Relaxed structures: MnNi6Sb

In MnNi6Sb, one Ni atom in 18 (site 2 of 2) was replaced by Pd, Ag or Pt. All runs used one cell of 24 atoms, in which the atoms and the lattice relaxed.

Pd substituting for Ni (site 2 of 2) in MnNi6Sb (P-6m2), 1 in 18, spin-polarized, not the ground state, relaxed in PBEsol:
24
Lattice="5.1305 0.0106 4.1536 -2.556 4.4485 4.1536 -2.5746 -4.4594 4.1538" pbc="T T T"
Ni 1.255 0.745 2.086
Ni 1.219 -2.229 4.121
Ni -1.236 -2.266 4.155
Mn -0.004 0.002 4.154
Ni -2.558 0.062 4.154
Ni 2.54 0.059 4.186
Ni -1.333 2.184 4.154
Mn -2.534 4.428 4.193
Pd 1.269 -3.706 6.231
Sb -2.567 -1.491 6.231
Ni -0.017 -1.459 6.221
Sb 2.585 -1.438 6.239
Ni -3.798 0.749 6.222
Ni -1.297 0.738 6.224
Ni 1.295 0.759 6.23
Ni 3.843 0.764 6.237
Ni -2.566 2.947 6.231
Sb -0.019 2.928 6.222
Ni 2.583 2.925 6.239
Ni -1.23 -2.256 8.306
Ni 1.23 -2.229 8.34
Ni -2.585 0.039 8.275
Mn 0.029 -0.009 8.268
Ni 1.337 2.201 8.307

Ag substituting for Ni (site 2 of 2) in MnNi6Sb (P-6m2), 1 in 18, spin-polarized, not the ground state, relaxed in PBEsol:
24
Lattice="5.1337 0.0358 4.1605 -2.5358 4.4638 4.1605 -2.5967 -4.4976 4.159" pbc="T T T"
Ni 1.246 0.747 2.093
Ni 1.219 -2.23 4.132
Ni -1.239 -2.294 4.169
Mn -0.002 0.002 4.16
Ni -2.554 0.06 4.17
Ni 2.541 0.061 4.188
Ni -1.328 2.184 4.15
Mn -2.493 4.427 4.224
Ag 1.24 -3.714 6.239
Sb -2.582 -1.507 6.239
Ni -0.023 -1.451 6.227
Ni -1.304 0.733 6.238
Ni -3.8 0.754 6.234
Ni 1.3 0.78 6.237
Ni 3.848 0.8 6.243
Ni -2.56 2.949 6.244
Sb -0.031 2.913 6.223
Ni 2.581 2.951 6.247
Sb 2.596 -1.393 6.258
Ni -1.228 -2.276 8.31
Ni -2.582 0.013 8.284
Mn 0.054 -0.017 8.257
Ni 1.341 2.226 8.32
Ni 1.236 -2.231 8.355

Ag substituting for Ni (site 2 of 2) in MnNi6Sb (P-6m2), 1 in 18, spin-polarized, not the ground state, relaxed in r2SCAN (doubtful):
24
Lattice="5.1809 0.0353 4.1913 -2.5598 4.5044 4.1913 -2.6206 -4.539 4.1907" pbc="T T T"
Ni 1.282 0.774 2.109
Ni -1.248 -2.321 4.199
Ni 1.227 -2.252 4.162
Mn -0.003 0.002 4.191
Ni -2.578 0.064 4.204
Ni 2.564 0.063 4.22
Ni -1.344 2.201 4.179
Mn -2.52 4.468 4.258
Ag 1.262 -3.754 6.286
Sb -2.611 -1.518 6.286
Ni -0.029 -1.496 6.273
Sb 2.613 -1.398 6.304
Ni -3.813 0.778 6.279
Ni -1.335 0.751 6.285
Ni 1.331 0.805 6.283
Ni 3.863 0.816 6.289
Ni -2.591 2.949 6.29
Sb -0.042 2.941 6.27
Ni 2.6 2.949 6.294
Ni -2.605 0.013 8.343
Mn 0.052 -0.016 8.315
Ni -1.235 -2.298 8.374
Ni 1.247 -2.253 8.421
Ni 1.359 2.242 8.382

Pt substituting for Ni (site 2 of 2) in MnNi6Sb (P-6m2), 1 in 18, spin-polarized, not the ground state, relaxed in PBEsol:
24
Lattice="5.1345 0.0166 4.1544 -2.5528 4.4549 4.1544 -2.5811 -4.4707 4.1538" pbc="T T T"
Mn 0.018 -0.018 0.038
Ni 1.26 0.746 2.085
Ni -1.283 0.768 2.085
Ni 1.217 -2.237 4.124
Ni -1.241 -2.266 4.154
Mn -0.003 0.002 4.154
Ni -2.56 0.06 4.154
Ni 2.546 0.065 4.184
Ni -1.332 2.188 4.154
Pt 1.265 -3.71 6.231
Sb -2.569 -1.497 6.231
Ni -0.016 -1.464 6.223
Sb 2.603 -1.418 6.238
Ni -3.805 0.745 6.226
Ni -1.306 0.727 6.224
Ni 1.302 0.759 6.229
Ni -2.559 2.949 6.234
Sb -0.023 2.91 6.225
Ni 2.587 2.94 6.237
Ni -1.239 -2.263 8.308
Ni 1.227 -2.231 8.337
Ni -2.588 0.037 8.279
Mn 0.025 -0.007 8.27
Ni 1.345 2.205 8.309

Pt substituting for Ni (site 2 of 2) in MnNi6Sb (P-6m2), 1 in 18, spin-polarized, not the ground state, relaxed in r2SCAN (doubtful):
24
Lattice="5.1818 0.0143 4.187 -2.5785 4.4948 4.187 -2.603 -4.5085 4.1866" pbc="T T T"
Mn 0.018 -0.018 0.045
Ni -1.249 -2.286 4.184
Ni 1.225 -2.261 4.154
Mn -0.004 0.002 4.187
Ni -2.585 0.067 4.187
Ni 2.571 0.07 4.22
Ni -1.35 2.206 4.186
Ni 1.355 2.225 4.19
Ni -1.311 -3.739 6.29
Pt 1.276 -3.742 6.28
Sb -2.592 -1.509 6.28
Ni -0.02 -1.503 6.271
Sb 2.623 -1.433 6.287
Ni -1.34 0.745 6.27
Ni -3.822 0.765 6.276
Ni 1.337 0.779 6.276
Ni 3.867 0.803 6.29
Ni -2.585 2.948 6.284
Sb -0.025 2.941 6.274
Ni 2.609 2.942 6.285
Ni -2.611 0.046 8.341
Mn 0.025 -0.006 8.329
Ni 1.234 -2.256 8.407
Ni 1.359 2.222 8.374
